Relaxed structures: KCoO2

One point defect at a time was put into KCoO2: K vacancy; Co vacancy; K interstitial. The perfect cell has 32 atoms. Its lattice was held, and the atoms relaxed.

KCoO2 (Cmme), spin-polarized, relaxed in LDA:
{"group": "Cmme", "cell": {"a": 5.214, "b": 5.217, "c": 7.726}, "sites": [["Co", "4g", 0, 0.25, 0.91], ["K", "4g", 0, 0.25, 0.3431], ["O", "4a", 0.25, 0, 0], ["O", "4g", 0, 0.25, 0.6867]]}

A neutral K vacancy in KCoO2 (Cmme), 32-atom cell, spin-polarized, relaxed in LDA:
{"group": "Fmm2", "cell": {"a": 10.429, "b": 10.435, "c": 15.452}, "sites": [["Co", "4a", 0, 0, 0.0436], ["Co", "4a", 0, 0, 0.5391], ["Co", "8b", 0.25, 0.25, 0.0446], ["Co", "8c", 0, 0.2476, 0.9543], ["Co", "8d", 0.2477, 0, 0.9548], ["K", "4a", 0, 0, 0.3253], ["K", "8b", 0.25, 0.25, 0.3288], ["K", "8c", 0, 0.244, 0.6767], ["K", "8d", 0.2438, 0, 0.6772], ["O", "4a", 0, 0, 0.1549], ["O", "4a", 0, 0, 0.6488], ["O", "8b", 0.25, 0.25, 0.1561], ["O", "8c", 0, 0.2447, 0.3445], ["O", "8d", 0.2444, 0, 0.3447], ["O", "16e", 0.125, 0.1254, 0.0008], ["O", "16e", 0.1255, 0.1258, 0.4984]]}

A neutral Co vacancy in KCoO2 (Cmme), 32-atom cell, spin-polarized, relaxed in LDA:
{"group": "Fmm2", "cell": {"a": 10.429, "b": 10.435, "c": 15.452}, "sites": [["Co", "4a", 0, 0, 0.0446], ["Co", "8b", 0.25, 0.25, 0.0402], ["Co", "8c", 0, 0.2361, 0.4571], ["Co", "8d", 0.2448, 0, 0.4579], ["K", "4a", 0, 0, 0.324], ["K", "4a", 0, 0, 0.8444], ["K", "8b", 0.25, 0.25, 0.3239], ["K", "8c", 0, 0.2385, 0.6679], ["K", "8d", 0.2385, 0, 0.6676], ["O", "4a", 0, 0, 0.1559], ["O", "4a", 0, 0, 0.6923], ["O", "8b", 0.25, 0.25, 0.1512], ["O", "8c", 0, 0.2465, 0.3457], ["O", "8d", 0.246, 0, 0.3471], ["O", "16e", 0.1235, 0.1211, 0.0002], ["O", "16e", 0.1357, 0.1349, 0.4939]]}

A neutral K interstitial in KCoO2 (Cmme), 32-atom cell, spin-polarized, relaxed in LDA:
33
Lattice="-7.3763 0.002 0 0.002 -7.3763 0 3.6872 3.6872 7.7262" pbc="T T T"
O -5.531 -5.531 0
O -1.837 -5.538 0.002
O -3.687 -3.687 0
O -1.844 -1.844 0
O 0 0 0
O 0 -3.687 0.115
Co -5.498 -3.688 0.699
Co -1.877 -3.687 0.7
Co -5.462 0 0.66
Co -1.912 0.001 0.663
K 0 -5.777 2.273
K 0.005 -1.602 2.267
O -5.487 -3.684 2.438
O -1.886 -3.692 2.44
O -5.453 0.002 2.397
O -1.921 -0.003 2.399
K -3.686 -5.517 2.713
K -3.686 -1.859 2.715
K 0.002 -3.687 3.863
K -1.83 0.001 5.013
K 1.828 0.001 5.011
O -3.687 -1.764 5.329
O 0.003 -1.8 5.288
O -3.692 1.768 5.327
O -0.004 1.801 5.286
K -2.088 -3.689 5.453
K 2.087 -3.684 5.459
Co -0.001 -1.811 7.027
Co 0 1.811 7.026
Co -3.689 -1.773 7.066
Co -3.688 1.777 7.063
O 0.002 -3.689 7.611
O -1.851 1.85 7.724
